Relaxed structures: Be24HfMn

In Be24HfMn, one Be atom in 24 (site 5 of 10) was replaced by Zn, Ga or Ge. All runs used one cell of 26 atoms, in which the atoms and the lattice relaxed.

Zn substituting for Be (site 5 of 10) in Be24HfMn (C2/m), 1 in 24, spin-polarized, relaxed in PBE (VASP):
26
Lattice="-4.2523 -3.7013 -0.0068 -4.2523 3.7013 -0.0068 -0.0761 -3.7013 -7.3258" pbc="T T T"
Be -6.414 -1.864 -7.33
Be -2.479 -3.693 -6.209
Be -6.333 -3.699 -5.971
Be -7.496 -1.895 -5.474
Be -3.275 -1.814 -5.506
Be -5.39 -1.616 -5.464
Be -1.158 -2.119 -5.431
Be -4.402 -3.703 -4.888
Be -4.018 -0.002 -4.679
Be -6.417 -2.576 -3.673
Be -4.289 -1.856 -3.676
Be -2.164 -1.139 -3.666
Mn -6.417 -0.014 -3.673
Be -4.291 1.846 -3.663
Be -4.563 -3.704 -2.66
Be -4.178 -0.002 -2.451
Be -3.17 -2.119 -1.901
Be -5.337 -1.895 -1.872
Be -7.443 -1.616 -1.882
Be -1.054 -1.814 -1.827
Be -2.248 0.002 -1.368
Be -6.102 0.008 -1.131
Zn -4.252 -1.015 -0.007
Be -4.252 1.171 -0.007
Be -2.167 1.837 -0.009
Hf -4.252 3.68 -0.007

Ga substituting for Be (site 5 of 10) in Be24HfMn (C2/m), 1 in 24, spin-polarized, relaxed in PBE (VASP):
26
Lattice="-4.2588 -3.6992 0.008 -4.2588 3.6992 0.008 -0.0506 -3.6992 -7.3711" pbc="T T T"
Be -6.389 -1.866 -7.355
Be -2.457 -3.688 -6.239
Be -6.346 -3.696 -5.955
Be -1.146 -2.109 -5.451
Be -7.49 -1.889 -5.467
Be -3.266 -1.819 -5.523
Be -5.379 -1.624 -5.479
Be -4.412 -3.697 -4.874
Be -4.009 -0.003 -4.701
Be -6.414 -2.583 -3.674
Be -4.284 -1.853 -3.684
Be -2.155 -1.13 -3.682
Mn -6.414 -0.014 -3.674
Be -4.284 1.846 -3.671
Be -4.559 -3.702 -2.654
Be -4.156 0.002 -2.482
Be -3.163 -2.109 -1.912
Be -5.338 -1.889 -1.88
Be -7.448 -1.624 -1.868
Be -1.043 -1.819 -1.84
Be -2.222 0.003 -1.401
Be -6.111 0.011 -1.117
Ga -4.259 -1.021 0.008
Be -4.259 1.168 0.008
Be -2.179 1.833 0
Hf -4.259 3.68 0.008

Ge substituting for Be (site 5 of 10) in Be24HfMn (C2/m), 1 in 24, spin-polarized, relaxed in PBE (VASP):
26
Lattice="-4.2576 -3.6809 0.0343 -4.2576 3.6809 0.0343 -0.0053 -3.6809 -7.4385" pbc="T T T"
Be -2.192 -1.86 -7.419
Be -2.397 -3.67 -6.266
Be -6.335 -3.676 -5.922
Be -1.115 -2.067 -5.491
Be -7.461 -1.866 -5.453
Be -3.24 -1.826 -5.547
Be -5.349 -1.638 -5.501
Be -4.424 -3.678 -4.836
Be -3.995 -0.003 -4.735
Be -6.389 -2.579 -3.668
Be -4.261 -1.842 -3.694
Be -2.131 -1.119 -3.702
Mn -6.389 -0.015 -3.668
Be -4.26 1.839 -3.676
Be -4.526 -3.684 -2.634
Be -4.096 0.003 -2.534
Be -3.148 -2.067 -1.913
Be -5.317 -1.866 -1.883
Be -7.429 -1.638 -1.835
Be -5.281 1.855 -1.823
Be -2.185 0.005 -1.448
Be -6.124 0.011 -1.104
Ge -4.258 -1.015 0.034
Be -4.258 1.14 0.034
Be -6.329 1.821 0.049
Hf -4.258 3.67 0.034
